LiAlC (P63/mmc)

This crystal was derived from LiBC (P63/mmc) by replacing B by Al.

How was it computed?
PBE: plane-wave DFT (VASP), gave the structure
HSE06: hybrid DFT (PySCF), at the PBE geometry

Computing times, on virtual CPUs of a shared server
Method | k-points | One run
PBE (VASP) | 10×10×4 | not given
HSE06 (PySCF) | 6×6×2 | 25 min on 1 CPU
One run is the wall time to compute the 6-atom cell from scratch, at fixed geometry with those k-points, plus any analysis of its bands, orbitals and charges, which differs between methods.

A machine-learned potential finds that this structure, once disturbed, distorts and gains at least 11 meV per atom. The HSE06 k-mesh misses a band edge, which was reached by a step of 0.10 eV along the PBE bands. The formation energy's elemental references include diamond-cubic C.

Where are the atoms?
The crystal is hexagonal (P63/mmc). Its primitive cell in extended XYZ format, in Å:
6
Lattice="3.3886 0 0 -1.6943 2.9346 0 0 0 7.2929" pbc="T T T"
Li 0 0 0
Li 0 0 3.646
Al 0 1.956 1.823
Al 1.694 0.978 5.47
C 0 1.956 5.47
C 1.694 0.978 1.823

What does the calculation predict?
Property | Method and value
Band gap (eV) | PBE gives 1.84, HSE06 gives 2.53
Formation energy (eV/atom) | PBE gives 0.024
Volume per atom (Å³) | PBE gives 12.09
Bulk modulus (GPa) | PBE gives 72
Harmonic-mean electron mass (m_e) | PBE gives 0.294
Harmonic-mean hole mass (m_e) | PBE gives 0.61
Long-wavelength refractive index | PBE gives 3.12
Shear modulus (GPa) | PBE gives 48
Debye temperature from elasticity (K) | PBE gives 688
Highest TO phonon at Γ (cm⁻¹) | PBE gives 739

In PBE the gap is direct; the valence edge is mainly C p; the conduction edge is mainly C s and Li s.

What is known of its stability?
At 0 K, PBE finds it unstable, with imaginary vibration at the zone centre (down to 106i cm⁻¹). In PBE it is unstable against its elements.